Relaxed structures: GaGeO3

In GaGeO3, a fraction x of the Ge atoms was replaced by Si. Every composition used one cell of 10 atoms with 2 of these sites, and the atoms and the lattice relaxed.

GaGeO3 (P-31m), relaxed in HSE06 (VASP):
{"group": "P-31m", "cell": {"a": 4.962, "c": 5.852}, "sites": [["Ga", "2c", "1/3", "2/3", 0], ["Ge", "2e", 0, 0, 0.2929], ["O", "6k", 0, 0.3362, 0.1862]]}

GaGeO3 (P-31m), relaxed in PBEsol (VASP):
{"group": "P-31m", "cell": {"a": 4.977, "c": 5.839}, "sites": [["Ga", "2c", "1/3", "2/3", 0], ["Ge", "2e", 0, 0, 0.2924], ["O", "6k", 0, 0.3392, 0.1881]]}

GaGeO3 (P-31m), relaxed in SCAN+rVV10 (VASP):
{"group": "P-31m", "cell": {"a": 4.965, "c": 5.806}, "sites": [["Ga", "2c", "1/3", "2/3", 0], ["Ge", "2e", 0, 0, 0.2934], ["O", "6k", 0, 0.3383, 0.1877]]}

Ga2SiGeO6 (P31m), relaxed in PBEsol (VASP):
{"group": "P31m", "cell": {"a": 4.924, "c": 5.751}, "sites": [["Ga", "2b", "1/3", "2/3", 0.0001], ["Ge", "1a", 0, 0, 0.6912], ["O", "3c", 0, 0.3224, 0.1963], ["O", "3c", 0, 0.6606, 0.8141], ["Si", "1a", 0, 0, 0.2772]]}

Ga2SiGeO6 (P31m), relaxed in r2SCAN (VASP):
{"group": "P31m", "cell": {"a": 4.912, "c": 5.759}, "sites": [["Ga", "2b", "1/3", "2/3", 0.0004], ["Ge", "1a", 0, 0, 0.6901], ["O", "3c", 0, 0.3206, 0.1954], ["O", "3c", 0, 0.6619, 0.8149], ["Si", "1a", 0, 0, 0.2782]]}

Ga2SiGeO6 (P31m), relaxed in SCAN+rVV10 (VASP):
{"group": "P31m", "cell": {"a": 4.896, "c": 5.737}, "sites": [["Ga", "2b", "1/3", "2/3", 0.0004], ["Ge", "1a", 0, 0, 0.6896], ["O", "3c", 0, 0.3211, 0.196], ["O", "3c", 0, 0.6614, 0.8144], ["Si", "1a", 0, 0, 0.2787]]}

GaSiO3 (P-31m), relaxed in HSE06 (VASP):
{"group": "P-31m", "cell": {"a": 4.851, "c": 5.651}, "sites": [["Ga", "2c", "1/3", "2/3", 0], ["O", "6k", 0, 0.3218, 0.1937], ["Si", "2e", 0, 0, 0.294]]}

GaSiO3 (P-31m), relaxed in PBEsol (VASP):
{"group": "P-31m", "cell": {"a": 4.865, "c": 5.651}, "sites": [["Ga", "2c", "1/3", "2/3", 0], ["O", "6k", 0, 0.324, 0.1949], ["Si", "2e", 0, 0, 0.2938]]}

GaSiO3 (P-31m), relaxed in r2SCAN (VASP):
{"group": "P-31m", "cell": {"a": 4.852, "c": 5.651}, "sites": [["Ga", "2c", "1/3", "2/3", 0], ["O", "6k", 0, 0.3224, 0.1944], ["Si", "2e", 0, 0, 0.2947]]}

GaSiO3 (P-31m), relaxed in SCAN+rVV10 (VASP):
{"group": "P-31m", "cell": {"a": 4.839, "c": 5.633}, "sites": [["Ga", "2c", "1/3", "2/3", 0], ["O", "6k", 0, 0.3227, 0.1947], ["Si", "2e", 0, 0, 0.2952]]}
